Relaxed structures: RbMgTlF4

In RbMgTlF4, every Tl atom was replaced by In or Cs. Each began in the structure of RbMgTlF4, and the atoms and the lattice relaxed within its symmetry.

RbMgTlF4 (I4mm), relaxed in r2SCAN+D3(BJ) (our DFT code):
{"group": "I4mm", "cell": {"a": 4.013, "c": 13.931}, "sites": [["F", "2a", 0, 0, 0.2102], ["F", "2a", 0, 0, 0.4941], ["F", "4b", 0, 0.5, 0.3513], ["Mg", "2a", 0, 0, 0.3529], ["Rb", "2a", 0, 0, 0.006], ["Tl", "2a", 0, 0, 0.7056]]}

RbMgInF4 (I4mm), relaxed in PBEsol (our DFT code):
{"group": "I4mm", "cell": {"a": 4.009, "c": 14.198}, "sites": [["F", "2a", 0, 0, 0.211], ["F", "2a", 0, 0, 0.4899], ["F", "4b", 0, 0.5, 0.3481], ["In", "2a", 0, 0, 0.7131], ["Mg", "2a", 0, 0, 0.352], ["Rb", "2a", 0, 0, 0.0092]]}

RbMgCsF4 (I4mm), relaxed in PBEsol (our DFT code):
{"group": "I4mm", "cell": {"a": 4.114, "c": 14.295}, "sites": [["Cs", "2a", 0, 0, 0.7002], ["F", "2a", 0, 0, 0.2153], ["F", "2a", 0, 0, 0.4937], ["F", "4b", 0, 0.5, 0.3563], ["Mg", "2a", 0, 0, 0.3547], ["Rb", "2a", 0, 0, 0.995]]}

RbMgCsF4 (I4mm), relaxed in r2SCAN+D3(BJ) (our DFT code):
{"group": "I4mm", "cell": {"a": 4.099, "c": 14.282}, "sites": [["Cs", "2a", 0, 0, 0.6983], ["F", "2a", 0, 0, 0.216], ["F", "2a", 0, 0, 0.4929], ["F", "4b", 0, 0.5, 0.3564], ["Mg", "2a", 0, 0, 0.3547], ["Rb", "2a", 0, 0, 0.9967]]}

RbMgCsF4 (I4mm), relaxed in rev-vdW-DF2 (CP2K):
{"group": "I4mm", "cell": {"a": 4.177, "c": 14.396}, "sites": [["Cs", "2a", 0, 0, 0.6994], ["F", "2a", 0, 0, 0.2132], ["F", "2a", 0, 0, 0.4947], ["F", "4b", 0, 0.5, 0.356], ["Mg", "2a", 0, 0, 0.3545], ["Rb", "2a", 0, 0, 0.9976]]}

RbMgCsF4 (I4mm), held on the lattice of RbMgTlF4, relaxed in r2SCAN (our DFT code):
{"group": "I4mm", "cell": {"a": 4.031, "c": 14.044}, "sites": [["Cs", "2a", 0, 0, 0.697], ["F", "2a", 0, 0, 0.2134], ["F", "2a", 0, 0, 0.4942], ["F", "4b", 0, 0.5, 0.3563], ["Mg", "2a", 0, 0, 0.3544], ["Rb", "2a", 0, 0, 0.9998]]}

RbMgCsF4 (I4mm), held on the lattice of RbMgTlF4, relaxed in PBEsol (our DFT code):
{"group": "I4mm", "cell": {"a": 4.035, "c": 13.931}, "sites": [["Cs", "2a", 0, 0, 0.6984], ["F", "2a", 0, 0, 0.2113], ["F", "2a", 0, 0, 0.4957], ["F", "4b", 0, 0.5, 0.3562], ["Mg", "2a", 0, 0, 0.3542], ["Rb", "2a", 0, 0, 0.9995]]}

RbMgCsF4 (I4mm), held on the lattice of RbMgTlF4, relaxed in rev-vdW-DF2 (CP2K):
{"group": "I4mm", "cell": {"a": 4.093, "c": 14.058}, "sites": [["Cs", "2a", 0, 0, 0.698], ["F", "2a", 0, 0, 0.21], ["F", "2a", 0, 0, 0.4961], ["F", "4b", 0, 0.5, 0.3564], ["Mg", "2a", 0, 0, 0.3538], ["Rb", "2a", 0, 0, 0.0006]]}
